Relaxed structures: NbV2Si

Biaxial strain was applied to NbV2Si in the (100) plane. Positive strain is tensile. The atoms and the rest of the lattice relaxed, so that the only stress is the imposed one.

NbV2Si (Ama2), relaxed in r2SCAN:
{"group": "Ama2", "cell": {"a": 4.881, "b": 6.807, "c": 6.792}, "sites": [["Nb", "4b", 0.25, 0.3705, 0.3709], ["Si", "4b", 0.25, 0.2553, 0.7512], ["V", "4a", 0, 0, 0.4996], ["V", "4b", 0.25, 0.1275, 0.1284]]}

NbV2Si (Ama2), relaxed in r2SCAN+SOC:
{"group": "Ama2", "cell": {"a": 4.875, "b": 6.812, "c": 6.796}, "sites": [["Nb", "4b", 0.25, 0.1291, 0.3712], ["Si", "4b", 0.25, 0.2446, 0.7511], ["V", "4a", 0, 0, 0.9995], ["V", "4b", 0.25, 0.373, 0.1281]]}

NbV2Si (Ama2), relaxed in HSE06:
{"group": "Ama2", "cell": {"a": 4.867, "b": 6.786, "c": 6.745}, "sites": [["Nb", "4b", 0.25, 0.3699, 0.3707], ["Si", "4b", 0.25, 0.2545, 0.7512], ["V", "4a", 0, 0, 0.4983], ["V", "4b", 0.25, 0.1282, 0.1299]]}

NbV2Si (Ama2), -0.5% biaxial strain in the (100) plane, relaxed in r2SCAN:
{"group": "Ama2", "cell": {"a": 4.895, "b": 6.774, "c": 6.761}, "sites": [["Nb", "4b", 0.25, 0.1299, 0.3705], ["Si", "4b", 0.25, 0.2447, 0.7514], ["V", "4a", 0, 0, 0.9995], ["V", "4b", 0.25, 0.3722, 0.1286]]}

NbV2Si (Ama2), -0.5% biaxial strain in the (100) plane, relaxed in PBEsol:
{"group": "Ama2", "cell": {"a": 4.853, "b": 6.737, "c": 6.731}, "sites": [["Nb", "4b", 0.25, 0.3703, 0.3708], ["Si", "4b", 0.25, 0.2558, 0.7514], ["V", "4a", 0, 0, 0.4997], ["V", "4b", 0.25, 0.1275, 0.128]]}

NbV2Si (Ama2), -0.5% biaxial strain in the (100) plane, relaxed in r2SCAN+SOC:
{"group": "Ama2", "cell": {"a": 4.891, "b": 6.778, "c": 6.762}, "sites": [["Nb", "4b", 0.25, 0.1297, 0.3707], ["Si", "4b", 0.25, 0.2447, 0.7514], ["V", "4a", 0, 0, 0.9995], ["V", "4b", 0.25, 0.3725, 0.1284]]}

NbV2Si (Ama2), -0.5% biaxial strain in the (100) plane, relaxed in HSE06:
{"group": "Ama2", "cell": {"a": 4.884, "b": 6.75, "c": 6.711}, "sites": [["Nb", "4b", 0.25, 0.1306, 0.3702], ["Si", "4b", 0.25, 0.2455, 0.7515], ["V", "4a", 0, 0, 0.9983], ["V", "4b", 0.25, 0.3715, 0.1301]]}

NbV2Si (Ama2), +0.5% biaxial strain in the (100) plane, relaxed in r2SCAN:
{"group": "Ama2", "cell": {"a": 4.862, "b": 6.842, "c": 6.829}, "sites": [["Nb", "4b", 0.25, 0.1289, 0.3715], ["Si", "4b", 0.25, 0.2445, 0.7509], ["V", "4a", 0, 0, 0.9997], ["V", "4b", 0.25, 0.373, 0.1279]]}

NbV2Si (Ama2), +0.5% biaxial strain in the (100) plane, relaxed in PBEsol:
{"group": "Ama2", "cell": {"a": 4.816, "b": 6.804, "c": 6.799}, "sites": [["Nb", "4b", 0.25, 0.3715, 0.3721], ["Si", "4b", 0.25, 0.256, 0.7509], ["V", "4a", 0, 0, 0.4998], ["V", "4b", 0.25, 0.1266, 0.1272]]}

NbV2Si (Ama2), +0.5% biaxial strain in the (100) plane, relaxed in r2SCAN+SOC:
{"group": "Ama2", "cell": {"a": 4.857, "b": 6.847, "c": 6.83}, "sites": [["Nb", "4b", 0.25, 0.1285, 0.3718], ["Si", "4b", 0.25, 0.2445, 0.7509], ["V", "4a", 0, 0, 0.9996], ["V", "4b", 0.25, 0.3735, 0.1277]]}

NbV2Si (Ama2), +0.5% biaxial strain in the (100) plane, relaxed in HSE06:
{"group": "Ama2", "cell": {"a": 4.854, "b": 6.818, "c": 6.779}, "sites": [["Nb", "4b", 0.25, 0.1297, 0.3711], ["Si", "4b", 0.25, 0.2457, 0.7509], ["V", "4a", 0, 0, 0.9984], ["V", "4b", 0.25, 0.3722, 0.1296]]}

NbV2Si (Ama2), +1% biaxial strain in the (100) plane, relaxed in r2SCAN:
{"group": "Ama2", "cell": {"a": 4.842, "b": 6.876, "c": 6.863}, "sites": [["Nb", "4b", 0.25, 0.1282, 0.3723], ["Si", "4b", 0.25, 0.2444, 0.7506], ["V", "4a", 0, 0, 0.9997], ["V", "4b", 0.25, 0.3736, 0.1274]]}

NbV2Si (Ama2), +1% biaxial strain in the (100) plane, relaxed in PBEsol:
{"group": "Ama2", "cell": {"a": 4.796, "b": 6.838, "c": 6.832}, "sites": [["Nb", "4b", 0.25, 0.3723, 0.3728], ["Si", "4b", 0.25, 0.2562, 0.7506], ["V", "4a", 0, 0, 0.4999], ["V", "4b", 0.25, 0.1259, 0.1267]]}

NbV2Si (Ama2), +1% biaxial strain in the (100) plane, relaxed in r2SCAN+SOC:
{"group": "Ama2", "cell": {"a": 4.838, "b": 6.881, "c": 6.864}, "sites": [["Nb", "4b", 0.25, 0.1278, 0.3726], ["Si", "4b", 0.25, 0.2443, 0.7506], ["V", "4a", 0, 0, 0.9996], ["V", "4b", 0.25, 0.3742, 0.1272]]}

NbV2Si (Ama2), +1% biaxial strain in the (100) plane, relaxed in HSE06:
{"group": "Ama2", "cell": {"a": 4.84, "b": 6.852, "c": 6.812}, "sites": [["Nb", "4b", 0.25, 0.1291, 0.3715], ["Si", "4b", 0.25, 0.2458, 0.7505], ["V", "4a", 0, 0, 0.9986], ["V", "4b", 0.25, 0.3727, 0.1294]]}

NbV2Si (Ama2), +1% biaxial strain in the (100) plane, other dimensions held, relaxed in r2SCAN:
{"group": "Ama2", "cell": {"a": 4.879, "b": 6.876, "c": 6.863}, "sites": [["Nb", "4b", 0.25, 0.1287, 0.3718], ["Si", "4b", 0.25, 0.2446, 0.7508], ["V", "4a", 0, 0, 0.9997], ["V", "4b", 0.25, 0.3731, 0.1277]]}

NbV2Si (Ama2), +1% biaxial strain in the (100) plane, other dimensions held, relaxed in PBEsol:
{"group": "Ama2", "cell": {"a": 4.835, "b": 6.838, "c": 6.832}, "sites": [["Nb", "4b", 0.25, 0.3716, 0.3722], ["Si", "4b", 0.25, 0.256, 0.7509], ["V", "4a", 0, 0, 0.4999], ["V", "4b", 0.25, 0.1267, 0.127]]}

NbV2Si (Ama2), +1% biaxial strain in the (100) plane, other dimensions held, relaxed in r2SCAN+SOC:
{"group": "Ama2", "cell": {"a": 4.875, "b": 6.881, "c": 6.864}, "sites": [["Nb", "4b", 0.25, 0.1284, 0.372], ["Si", "4b", 0.25, 0.2446, 0.7508], ["V", "4a", 0, 0, 0.9996], ["V", "4b", 0.25, 0.3736, 0.1275]]}

NbV2Si (Ama2), +1% biaxial strain in the (100) plane, other dimensions held, relaxed in HSE06:
{"group": "Ama2", "cell": {"a": 4.867, "b": 6.852, "c": 6.812}, "sites": [["Nb", "4b", 0.25, 0.1294, 0.3714], ["Si", "4b", 0.25, 0.2459, 0.7507], ["V", "4a", 0, 0, 0.9984], ["V", "4b", 0.25, 0.3724, 0.1295]]}
